Relaxed structures: CsHf2Br9

In CsHf2Br9, one Br atom in 36 (site 2 of 5) was replaced by S, Se or Te. All runs used one cell of 48 atoms, in which the atoms and the lattice relaxed.

CsHf2Br9 (P2/c), relaxed in HSE06:
{"group": "P2/c", "cell": {"a": 10.602, "b": 7.285, "c": 13.534, "beta": 114.61}, "sites": [["Br", "2f", 0.5, 0.4903, 0.25], ["Br", "4g", 0.1254, 0.3762, 0.6655], ["Br", "4g", 0.2073, 0.0692, 0.0646], ["Br", "4g", 0.2825, 0.3804, 0.4593], ["Br", "4g", 0.4273, 0.0929, 0.8449], ["Cs", "2e", 0, 0.0795, 0.25], ["Hf", "4g", 0.3248, 0.2342, 0.6377]]}

CsHf2Br9 (P2/c), relaxed in PBEsol:
{"group": "P2/c", "cell": {"a": 10.075, "b": 6.825, "c": 13.04, "beta": 113.55}, "sites": [["Br", "2f", 0.5, 0.4646, 0.25], ["Br", "4g", 0.1107, 0.3923, 0.6571], ["Br", "4g", 0.2035, 0.0798, 0.0565], ["Br", "4g", 0.291, 0.3981, 0.4524], ["Br", "4g", 0.4166, 0.0901, 0.8448], ["Cs", "2e", 0, 0.0876, 0.25], ["Hf", "4g", 0.324, 0.2418, 0.6334]]}

CsHf2Br9 (P2/c), relaxed in r2SCAN:
{"group": "P2/c", "cell": {"a": 10.189, "b": 6.876, "c": 13.252, "beta": 113.19}, "sites": [["Br", "2f", 0.5, 0.4634, 0.25], ["Br", "4g", 0.1125, 0.3935, 0.6568], ["Br", "4g", 0.206, 0.0761, 0.0571], ["Br", "4g", 0.2936, 0.4003, 0.4554], ["Br", "4g", 0.4158, 0.0928, 0.8432], ["Cs", "2e", 0, 0.0928, 0.25], ["Hf", "4g", 0.325, 0.2441, 0.6336]]}

S substituting for Br (site 2 of 5) in CsHf2Br9 (P2/c), 1 in 36, spin-polarized, relaxed in HSE06:
48
Lattice="-10.6978 7.3978 0.0915 -10.727 -7.442 0.079 5.0943 0.0206 12.1738" pbc="T T T"
Br -13.907 -2.798 0.617
Br -13.888 4.668 0.625
Br -19.506 -0.625 0.908
Br -8.869 -0.577 0.872
Hf -8.005 -5.8 1.735
Hf -8.023 1.636 1.759
Br -5.478 0.628 1.902
Br -16.203 0.492 2.059
Br -10.287 2.656 2.167
S -10.11 -4.865 2.447
Br -6.582 -3.754 2.936
Cs -1.341 -0.485 2.991
Cs -12.096 -0.638 3.147
Br -6.778 3.652 3.108
Br -3.252 2.72 4.05
Br -13.864 2.594 4.166
Br -8.136 -6.585 4.344
Br -8.021 0.598 4.303
Hf -16.183 1.702 4.529
Hf -5.495 1.653 4.451
Br -4.612 -0.545 5.328
Br -15.5 -0.54 5.492
Br -10.31 -2.772 5.691
Br -10.284 4.703 5.67
Br -5.978 -4.546 6.603
Br -6.012 2.714 6.662
Br -0.96 0.576 6.915
Br -11.726 0.492 7.003
Hf -0.101 -1.634 7.786
Hf -10.848 -1.706 7.893
Br -8.261 6.789 8.041
Br -8.331 -0.634 8.052
Br -2.353 -2.684 8.182
Br -13.097 -2.767 8.277
Br -9.572 -3.699 9.242
Cs -14.976 0.47 9.229
Cs -4.217 0.524 9.191
Br -9.547 3.75 9.233
Br -6.07 -2.692 10.17
Br -6.039 4.697 10.191
Br -0.12 -0.609 10.34
Br -10.882 -0.679 10.445
Hf -8.335 -1.675 10.592
Hf -8.29 5.751 10.589
Br 3.279 0.562 11.376
Br -7.495 0.531 11.494
Br -2.835 -4.545 11.734
Br -2.437 2.731 11.724

S substituting for Br (site 2 of 5) in CsHf2Br9 (P2/c), 1 in 36, spin-polarized, relaxed in PBEsol:
48
Lattice="-10.0499 6.822 0.0117 -10.0638 -6.8433 -0.0059 4.8738 0.0194 11.982" pbc="T T T"
Br -13.215 -2.773 0.56
Br -18.252 -0.61 0.584
Br -13.205 4.09 0.568
Br -8.324 -0.566 0.701
Hf -7.449 -5.228 1.539
Hf -7.498 1.63 1.609
Br -15.042 0.508 1.937
Br -4.992 0.604 1.859
Br -9.767 2.66 1.898
S -9.547 -4.376 2.259
Br -6.163 -3.172 2.856
Cs -1.231 -0.591 2.923
Cs -11.344 -0.707 3.006
Br -6.328 3.642 2.987
Br -7.766 -6.027 4.14
Br -7.647 0.602 4.137
Br -2.886 2.689 4.097
Br -12.867 2.616 4.164
Hf -5.148 1.645 4.384
Hf -15.191 1.728 4.381
Br -4.313 -0.541 5.299
Br -9.454 -2.701 5.446
Br -14.571 -0.518 5.352
Br -9.448 4.137 5.432
Br -5.77 -3.998 6.511
Br -5.764 2.709 6.55
Br -10.935 0.54 6.685
Br -0.837 0.572 6.674
Hf -10.102 -1.647 7.606
Hf -0.023 -1.625 7.583
Br -12.369 -2.688 7.867
Br -2.293 -2.656 7.852
Br -7.615 -0.583 7.871
Br -7.572 6.23 7.862
Cs -13.996 0.586 8.949
Br -8.928 -3.648 8.99
Cs -3.903 0.606 8.985
Br -8.915 3.187 8.991
Br -5.5 -2.655 10.058
Br -10.276 -0.626 10.14
Br -0.188 -0.601 10.119
Br -5.474 4.148 10.088
Hf -7.772 -1.641 10.389
Hf -7.74 5.184 10.385
Br -6.962 0.542 11.336
Br 3.136 0.554 11.3
Br -2.294 -3.973 11.383
Br -2.019 2.697 11.415

S substituting for Br (site 2 of 5) in CsHf2Br9 (P2/c), 1 in 36, spin-polarized, relaxed in r2SCAN:
48
Lattice="-10.1749 6.875 -0.02 -10.1819 -6.886 -0.0243 4.9625 0.005 12.193" pbc="T T T"
Br -13.421 -2.784 0.506
Br -13.392 4.119 0.515
Br -18.497 -0.56 0.622
Br -8.387 -0.527 0.679
Hf -7.553 -5.227 1.617
Hf -7.573 1.675 1.609
Br -15.206 0.591 1.916
Br -5.048 0.641 1.887
Br -9.859 2.697 1.895
S -9.706 -4.243 2.092
Br -6.279 -3.182 2.978
Cs -11.472 -0.724 3.005
Cs -1.258 -0.613 2.993
Br -6.398 3.686 3.026
Br -7.809 -6.123 4.184
Br -7.732 0.629 4.16
Br -13.047 2.672 4.192
Br -2.932 2.712 4.161
Hf -15.361 1.722 4.423
Hf -5.214 1.675 4.441
Br -14.664 -0.518 5.373
Br -4.388 -0.523 5.369
Br -9.542 -2.762 5.519
Br -9.556 4.136 5.531
Br -5.814 -4.08 6.609
Br -5.83 2.743 6.613
Br -10.994 0.507 6.749
Br -0.813 0.532 6.792
Hf -10.18 -1.691 7.686
Hf 0 -1.67 7.72
Br -12.465 -2.724 7.948
Br -2.285 -2.7 7.997
Br -7.667 -0.642 7.987
Br -7.653 6.242 7.987
Br -9.014 -3.699 9.111
Cs -14.108 0.609 9.077
Cs -3.928 0.635 9.13
Br -9.009 3.191 9.125
Br -10.37 -0.65 10.24
Br -5.565 -2.712 10.262
Br -0.165 -0.63 10.276
Br -5.543 4.164 10.252
Hf -7.852 -1.686 10.539
Hf -7.824 5.201 10.539
Br -7.042 0.512 11.481
Br 3.178 0.526 11.492
Br -2.222 -4.038 11.64
Br -2.004 2.748 11.627

Se substituting for Br (site 2 of 5) in CsHf2Br9 (P2/c), 1 in 36, spin-polarized, relaxed in HSE06:
48
Lattice="-10.662 7.3385 0.093 -10.7482 -7.4664 0.0884 5.0841 0.0359 12.1743" pbc="T T T"
Br -13.916 -2.856 0.639
Br -13.86 4.593 0.628
Br -8.838 -0.599 0.847
Br -19.532 -0.655 0.958
Hf -8.029 -5.772 1.751
Hf -8.011 1.615 1.752
Br -5.463 0.614 1.913
Br -16.195 0.453 2.052
Br -10.282 2.621 2.147
Se -10.264 -4.678 2.349
Br -6.61 -3.743 2.971
Cs -1.367 -0.497 3.001
Cs -12.046 -0.716 3.142
Br -6.785 3.628 3.121
Br -3.267 2.706 4.092
Br -13.85 2.525 4.164
Br -8.152 -6.58 4.349
Br -8.029 0.563 4.292
Hf -16.165 1.627 4.538
Hf -5.508 1.627 4.468
Br -4.622 -0.573 5.34
Br -15.473 -0.617 5.481
Br -10.279 -2.841 5.71
Br -10.258 4.632 5.671
Br -5.982 -4.573 6.623
Br -6.046 2.675 6.68
Br -0.972 0.564 6.911
Br -11.706 0.428 6.999
Hf -0.111 -1.644 7.785
Hf -10.834 -1.765 7.904
Br -8.236 6.721 8.042
Br -8.313 -0.699 8.069
Br -2.363 -2.696 8.181
Br -13.084 -2.827 8.275
Cs -14.964 0.397 9.244
Cs -4.227 0.5 9.208
Br -9.521 3.684 9.238
Br -9.566 -3.756 9.265
Br -6.065 -2.751 10.216
Br -6.012 4.642 10.202
Br -0.134 -0.613 10.337
Br -10.88 -0.729 10.449
Hf -8.333 -1.731 10.614
Hf -8.269 5.689 10.592
Br 3.259 0.563 11.376
Br -7.497 0.479 11.51
Br -2.75 -4.577 11.715
Br -2.423 2.734 11.725

Se substituting for Br (site 2 of 5) in CsHf2Br9 (P2/c), 1 in 36, spin-polarized, relaxed in PBEsol:
48
Lattice="-10.0624 6.8188 0.0034 -10.08 -6.8449 0.0091 4.8769 0.0015 11.9305" pbc="T T T"
Br -13.269 -2.769 0.577
Br -13.225 4.099 0.58
Br -18.326 -0.584 0.65
Br -8.318 -0.554 0.665
Hf -7.481 -5.202 1.594
Hf -7.506 1.64 1.589
Br -5 0.615 1.844
Br -15.059 0.542 1.905
Br -9.779 2.661 1.874
Se -9.72 -4.14 2.1
Br -6.198 -3.167 2.915
Cs -1.256 -0.592 2.941
Cs -11.36 -0.679 2.976
Br -6.344 3.644 2.985
Br -7.666 0.595 4.111
Br -12.893 2.623 4.146
Br -2.906 2.685 4.1
Br -7.743 -6.065 4.152
Hf -5.169 1.639 4.372
Hf -15.202 1.689 4.378
Br -4.339 -0.552 5.285
Br -14.521 -0.55 5.319
Br -9.456 -2.756 5.387
Br -9.468 4.107 5.401
Br -5.754 -4.055 6.535
Br -5.792 2.694 6.541
Br -10.916 0.498 6.628
Br -0.84 0.548 6.641
Hf -10.103 -1.694 7.552
Hf -0.024 -1.646 7.559
Br -12.373 -2.727 7.81
Br -2.295 -2.675 7.837
Br -7.608 -0.65 7.825
Br -7.583 6.204 7.819
Cs -13.986 0.545 8.932
Br -8.941 -3.691 8.951
Cs -3.911 0.58 8.952
Br -8.928 3.168 8.962
Br -5.513 -2.706 10.082
Br -10.292 -0.659 10.077
Br -0.184 -0.608 10.087
Br -5.483 4.134 10.054
Hf -7.75 5.172 10.346
Hf -7.79 -1.682 10.352
Br -6.986 0.513 11.275
Br 3.14 0.547 11.263
Br -2.232 -4.034 11.357
Br -2.022 2.707 11.352

Se substituting for Br (site 2 of 5) in CsHf2Br9 (P2/c), 1 in 36, spin-polarized, relaxed in r2SCAN:
48
Lattice="-10.1879 6.8845 -0.0084 -10.194 -6.8936 -0.0177 4.9579 0.0104 12.1759" pbc="T T T"
Br -13.439 -2.781 0.529
Br -13.413 4.115 0.524
Br -18.519 -0.551 0.633
Br -8.39 -0.518 0.678
Hf -7.552 -5.229 1.605
Hf -7.579 1.683 1.613
Br -15.219 0.606 1.922
Br -5.056 0.649 1.898
Br -9.867 2.706 1.892
Se -9.832 -4.159 2.034
Br -6.3 -3.186 2.981
Cs -11.501 -0.667 3.019
Cs -1.29 -0.645 2.999
Br -6.41 3.693 3.036
Br -7.803 -6.141 4.171
Br -7.748 0.636 4.163
Br -13.081 2.69 4.205
Br -2.951 2.721 4.184
Hf -15.392 1.723 4.437
Hf -5.231 1.682 4.453
Br -14.672 -0.511 5.383
Br -4.409 -0.519 5.378
Br -9.565 -2.759 5.518
Br -9.573 4.141 5.53
Br -5.831 -4.09 6.612
Br -5.852 2.747 6.625
Br -11.003 0.511 6.762
Br -0.816 0.53 6.776
Hf -10.194 -1.692 7.691
Hf -0.005 -1.672 7.706
Br -12.478 -2.723 7.956
Br -2.291 -2.7 7.982
Br -7.674 -0.655 7.988
Br -7.671 6.249 7.985
Br -9.027 -3.702 9.114
Cs -14.13 0.61 9.083
Cs -3.932 0.636 9.125
Br -9.026 3.197 9.119
Br -10.378 -0.65 10.242
Br -5.576 -2.726 10.284
Br -0.171 -0.633 10.261
Br -5.561 4.171 10.251
Hf -7.863 -1.69 10.542
Hf -7.843 5.205 10.534
Br -7.051 0.512 11.472
Br 3.167 0.52 11.479
Br -2.169 -4.064 11.606
Br -2.008 2.764 11.617

Te substituting for Br (site 2 of 5) in CsHf2Br9 (P2/c), 1 in 36, spin-polarized, relaxed in HSE06:
48
Lattice="-10.6364 7.2677 0.0988 -10.6648 -7.3103 0.0808 5.0589 0.0257 12.2561" pbc="T T T"
Br -13.886 -2.801 0.632
Br -13.877 4.464 0.599
Br -8.766 -0.508 0.824
Br -19.368 -0.563 0.905
Hf -7.898 -5.627 1.72
Hf -7.953 1.697 1.749
Br -5.413 0.685 1.975
Br -16.02 0.589 2.075
Br -10.232 2.717 2.088
Te -10.369 -4.427 2.241
Br -6.587 -3.585 3.035
Cs -1.456 -0.641 3.055
Cs -11.995 -0.616 3.159
Br -6.754 3.701 3.156
Br -3.271 2.762 4.228
Br -8.051 -6.511 4.302
Br -8.046 0.641 4.289
Br -13.791 2.677 4.274
Hf -5.523 1.694 4.536
Hf -16.094 1.71 4.593
Br -4.669 -0.514 5.422
Br -15.342 -0.52 5.522
Br -10.211 4.514 5.727
Br -10.193 -2.805 5.759
Br -6.012 -4.463 6.676
Br -6.113 2.732 6.736
Br -0.951 0.529 6.928
Br -11.594 0.476 7.039
Hf -0.114 -1.679 7.824
Hf -10.753 -1.724 7.95
Br -8.216 -0.7 8.135
Br -8.21 6.607 8.116
Br -2.382 -2.708 8.19
Br -13.021 -2.762 8.302
Br -9.52 -3.73 9.328
Cs -14.862 0.507 9.322
Cs -4.189 0.584 9.261
Br -9.519 3.573 9.292
Br -6.014 -2.765 10.335
Br -6.006 4.533 10.301
Br -0.164 -0.65 10.377
Br -10.812 -0.682 10.49
Hf -8.279 -1.718 10.687
Hf -8.273 5.571 10.664
Br 3.218 0.505 11.473
Br -7.429 0.491 11.572
Br -2.5 -4.469 11.773
Br -2.334 2.805 11.819

Te substituting for Br (site 2 of 5) in CsHf2Br9 (P2/c), 1 in 36, spin-polarized, relaxed in PBEsol:
48
Lattice="-10.1029 6.8705 0.0321 -10.1062 -6.8758 0.0172 4.8715 0.0136 11.8807" pbc="T T T"
Br -13.374 -2.729 0.634
Br -13.273 4.116 0.606
Br -18.364 -0.563 0.673
Br -8.331 -0.518 0.656
Hf -7.46 -5.232 1.565
Hf -7.532 1.673 1.592
Te -9.909 -4.017 1.944
Br -15.073 0.596 1.924
Br -5.024 0.652 1.854
Br -9.807 2.697 1.87
Br -6.233 -3.188 2.918
Cs -1.315 -0.635 2.946
Cs -11.437 -0.538 3.003
Br -6.38 3.672 3.005
Br -7.729 -6.119 4.117
Br -7.707 0.615 4.106
Br -2.951 2.713 4.143
Br -12.969 2.696 4.189
Hf -15.269 1.72 4.41
Hf -5.21 1.662 4.388
Br -14.537 -0.509 5.342
Br -4.387 -0.538 5.29
Br -9.501 -2.752 5.363
Br -9.529 4.151 5.394
Br -5.791 -4.091 6.543
Br -10.921 0.515 6.621
Br -0.852 0.548 6.602
Br -5.847 2.702 6.56
Hf -10.133 -1.692 7.535
Hf -0.041 -1.647 7.523
Br -12.408 -2.712 7.79
Br -2.315 -2.67 7.805
Br -7.614 -0.694 7.815
Br -7.638 6.25 7.805
Cs -14.029 0.561 8.932
Cs -3.927 0.583 8.932
Br -8.981 3.212 8.942
Br -8.993 -3.694 8.95
Br -10.325 -0.637 10.047
Br -0.194 -0.616 10.05
Br -5.528 4.181 10.035
Br -5.569 -2.762 10.18
Hf -7.797 5.21 10.326
Hf -7.84 -1.687 10.352
Br -7.012 0.518 11.235
Br 3.124 0.534 11.22
Br -2.124 -4.1 11.271
Br -2.048 2.761 11.312

Te substituting for Br (site 2 of 5) in CsHf2Br9 (P2/c), 1 in 36, spin-polarized, relaxed in r2SCAN:
48
Lattice="-10.2478 6.9281 0.0139 -10.2341 -6.9083 -0.011 4.9652 0.0159 12.1617" pbc="T T T"
Br -13.48 4.135 0.536
Br -13.529 -2.736 0.557
Br -18.576 -0.536 0.645
Br -8.415 -0.477 0.661
Hf -7.528 -5.266 1.584
Hf -7.614 1.715 1.616
Br -5.09 0.687 1.915
Br -9.905 2.743 1.889
Te -10.017 -4.081 1.978
Br -15.258 0.637 1.951
Br -6.322 -3.21 2.986
Cs -1.358 -0.709 3.019
Cs -11.587 -0.534 3.054
Br -6.461 3.72 3.063
Br -7.785 -6.191 4.155
Br -7.803 0.649 4.157
Br -13.171 2.746 4.249
Br -3.019 2.758 4.245
Hf -15.476 1.749 4.475
Hf -5.289 1.704 4.478
Br -14.718 -0.475 5.421
Br -4.467 -0.503 5.395
Br -9.623 -2.746 5.526
Br -9.65 4.173 5.542
Br -5.869 -4.113 6.626
Br -5.934 2.75 6.653
Br -11.048 0.53 6.773
Br -0.826 0.527 6.758
Hf -10.247 -1.678 7.702
Hf -0.018 -1.675 7.694
Br -12.534 -2.702 7.969
Br -2.306 -2.696 7.978
Br -7.715 -0.661 7.991
Br -7.739 6.283 7.985
Br -9.086 -3.689 9.129
Cs -14.196 0.634 9.106
Cs -3.949 0.651 9.122
Br -9.093 3.234 9.121
Br -10.423 -0.621 10.242
Br -0.173 -0.637 10.247
Br -5.617 4.209 10.247
Br -5.631 -2.737 10.322
Hf -7.914 -1.675 10.55
Hf -7.902 5.237 10.533
Br -7.084 0.53 11.459
Br 3.164 0.508 11.459
Br -2.09 -4.116 11.573
Br -2.028 2.812 11.614
